Computed properties of ZrW2CrN2 (P4mm)

This crystal was derived from TiW2CrN2 (P4mm; itself made from NbCrN by substitution) by replacing Ti by Zr.

We optimised the atoms and lattice with plane-wave r2SCAN in VASP, keeping the symmetry. We then ran RPA@r2SCAN (VASP) on the result. For comparison we relaxed it with PBEsol (VASP) and the machine-learned potential MACE-MPA-0.

Computing times, on virtual CPUs of a shared Intel Xeon server
Method | k-points | One run
r2SCAN (VASP) | 12×12×5 | not given
r2SCAN (GPAW) | 12×12×5 | 6.4 min on 6 CPUs
PBEsol (VASP) | 12×12×5 | not given
r2SCAN+rVV10 (VASP) | 12×12×5 | not given
OFR2 (VASP) | 12×12×5 | not given
RPA@r2SCAN (VASP) | n/a | not given
MACE-MPA-0 | n/a | under 1 s on 1 CPU
PBEsol+DMFT (w2dynamics) | 18×18×8 | not given
One run is the wall time to compute the 6-atom cell from scratch, at fixed geometry with those k-points, plus any analysis of its bands, orbitals and charges, which differs between methods. The RPA's time for a cell covers about twenty starts of its program, on the primitive cell and several k-meshes, which count as one run. DMFT's k-points and times are for primitive cells, which can have fewer atoms, and one run covers its bands and all the iterations of its loop.

A machine-learned potential finds that this structure, once disturbed, distorts and gains at least 5 meV per atom. The properties listed below are for a state with no moment on Cr. The RPA's numerical error is about 5 meV per atom in a crystal with a clear gap and 15 in one without, or at times three times that, so it doesn't resolve smaller differences. Its formation energies count from magnetic elements whose own energies can be 0.1 to 0.2 eV per atom off. The density of states is a broadened average over interpolated bands, and can be 20% or more from the value at the Fermi level itself.

The crystal is tetragonal, P4mm (No. 99), with a = 3.072 Å, c = 7.634 Å. Its sites are N 1a (0, 0, 0.140), 1b (1/2, 1/2, 0.879); Zr 1a (0, 0, 0.834); Cr 1a (0, 0, 0.395); W 1b (1/2, 1/2, 0.578), 1b (1/2, 1/2, 0.174).

Property | Method and value
Formation energy (eV/atom) | r2SCAN gives −0.629, PBEsol gives −0.714, RPA@r2SCAN gives −0.593, MACE-MPA-0 gives −0.624
Volume per atom (Å³) | r2SCAN gives 12.00, PBEsol gives 11.78, MACE-MPA-0 gives 12.13
Bulk modulus (GPa) | MACE-MPA-0 gives 291
Density of states at E_F (states/eV per atom) | r2SCAN gives 0.36, PBEsol gives 0.36

It has no band gap in r2SCAN, and the states at the Fermi level are mainly W d. Dynamical mean-field theory (PBEsol+DMFT in w2dynamics; U = 5.7 eV and J = 0.7 eV on Cr d; a static U of 6 eV on N p) describes the paramagnet at 600 K. Such results depend on U and J, and some true Mott insulators stay metals. The paramagnet is a Fermi liquid. It has a mass enhancement of 1.0 and no large unscreened d moment.

At 0 K, MACE-MPA-0 finds a vibration that is very soft or unstable.